Relaxed structures: Ti2GeN

In Ti2GeN, every Ge atom was replaced by Si or Pb. Each began in the structure of Ti2GeN, and the atoms and the lattice relaxed within its symmetry.

Ti2GeN (R-3m), relaxed in PBEsol (our DFT code):
{"group": "R-3m", "cell": {"a": 3.003, "c": 19.483}, "sites": [["Ge", "3a", 0, 0, 0], ["N", "3b", 0, 0, 0.5], ["Ti", "6c", 0, 0, 0.2243]]}

Ti2GeN (R-3m), relaxed in r2SCAN+SOC (our DFT code):
{"group": "R-3m", "cell": {"a": 3.032, "c": 19.524}, "sites": [["Ge", "3a", 0, 0, 0], ["N", "3b", 0, 0, 0.5], ["Ti", "6c", 0, 0, 0.2245]]}

Ti2GeN (R-3m), relaxed in r2SCAN-L (VASP):
{"group": "R-3m", "cell": {"a": 3.046, "c": 19.496}, "sites": [["Ge", "3a", 0, 0, 0], ["N", "3b", 0, 0, 0.5], ["Ti", "6c", 0, 0, 0.2246]]}

Ti2GeN (R-3m), relaxed in HSE06 (our DFT code):
{"group": "R-3m", "cell": {"a": 3.007, "c": 19.609}, "sites": [["Ge", "3a", 0, 0, 0], ["N", "3b", 0, 0, 0.5], ["Ti", "6c", 0, 0, 0.2238]]}

Ti2SiN (R-3m), unstable to distortion according to a learned potential, relaxed in PBEsol (our DFT code):
{"group": "R-3m", "cell": {"a": 2.956, "c": 19.462}, "sites": [["N", "3b", 0, 0, 0.5], ["Si", "3a", 0, 0, 0], ["Ti", "6c", 0, 0, 0.2257]]}

Ti2SiN (R-3m), unstable to distortion according to a learned potential, relaxed in r2SCAN+SOC (our DFT code):
{"group": "R-3m", "cell": {"a": 2.979, "c": 19.531}, "sites": [["N", "3b", 0, 0, 0.5], ["Si", "3a", 0, 0, 0], ["Ti", "6c", 0, 0, 0.2259]]}

Ti2SiN (R-3m), unstable to distortion according to a learned potential, relaxed in r2SCAN-L (VASP):
{"group": "R-3m", "cell": {"a": 2.993, "c": 19.44}, "sites": [["N", "3b", 0, 0, 0.5], ["Si", "3a", 0, 0, 0], ["Ti", "6c", 0, 0, 0.2263]]}

Ti2SiN (R-3m), unstable to distortion according to a learned potential, relaxed in HSE06 (our DFT code):
{"group": "R-3m", "cell": {"a": 2.962, "c": 19.471}, "sites": [["N", "3b", 0, 0, 0.5], ["Si", "3a", 0, 0, 0], ["Ti", "6c", 0, 0, 0.2257]]}

Ti2PbN (R-3m), relaxed in PBEsol (our DFT code):
{"group": "R-3m", "cell": {"a": 3.195, "c": 20.31}, "sites": [["N", "3b", 0, 0, 0.5], ["Pb", "3a", 0, 0, 0], ["Ti", "6c", 0, 0, 0.215]]}

Ti2PbN (R-3m), relaxed in r2SCAN+SOC (our DFT code):
{"group": "R-3m", "cell": {"a": 3.225, "c": 20.309}, "sites": [["N", "3b", 0, 0, 0.5], ["Pb", "3a", 0, 0, 0], ["Ti", "6c", 0, 0, 0.215]]}

Ti2PbN (R-3m), relaxed in r2SCAN-L (VASP):
{"group": "R-3m", "cell": {"a": 3.234, "c": 20.46}, "sites": [["N", "3b", 0, 0, 0.5], ["Pb", "3a", 0, 0, 0], ["Ti", "6c", 0, 0, 0.2149]]}

Ti2PbN (R-3m), relaxed in HSE06 (our DFT code):
{"group": "R-3m", "cell": {"a": 3.207, "c": 20.372}, "sites": [["N", "3b", 0, 0, 0.5], ["Pb", "3a", 0, 0, 0], ["Ti", "6c", 0, 0, 0.2144]]}

Ti2SiN (R-3m), held on the lattice of Ti2GeN, relaxed in r2SCAN (our DFT code):
{"group": "R-3m", "cell": {"a": 3.032, "c": 19.519}, "sites": [["N", "3b", 0, 0, 0.5], ["Si", "3a", 0, 0, 0], ["Ti", "6c", 0, 0, 0.2254]]}

Ti2SiN (R-3m), held on the lattice of Ti2GeN, relaxed in PBEsol (our DFT code):
{"group": "R-3m", "cell": {"a": 3.004, "c": 19.482}, "sites": [["N", "3b", 0, 0, 0.5], ["Si", "3a", 0, 0, 0], ["Ti", "6c", 0, 0, 0.2252]]}

Ti2SiN (R-3m), held on the lattice of Ti2GeN, relaxed in r2SCAN+SOC (our DFT code):
{"group": "R-3m", "cell": {"a": 3.031, "c": 19.524}, "sites": [["N", "3b", 0, 0, 0.5], ["Si", "3a", 0, 0, 0], ["Ti", "6c", 0, 0, 0.2254]]}

Ti2SiN (R-3m), held on the lattice of Ti2GeN, relaxed in r2SCAN-L (VASP):
{"group": "R-3m", "cell": {"a": 3.046, "c": 19.497}, "sites": [["N", "3b", 0, 0, 0.5], ["Si", "3a", 0, 0, 0], ["Ti", "6c", 0, 0, 0.2257]]}

Ti2SiN (R-3m), held on the lattice of Ti2GeN, relaxed in HSE06 (our DFT code):
{"group": "R-3m", "cell": {"a": 3.008, "c": 19.6}, "sites": [["N", "3b", 0, 0, 0.5], ["Si", "3a", 0, 0, 0], ["Ti", "6c", 0, 0, 0.225]]}
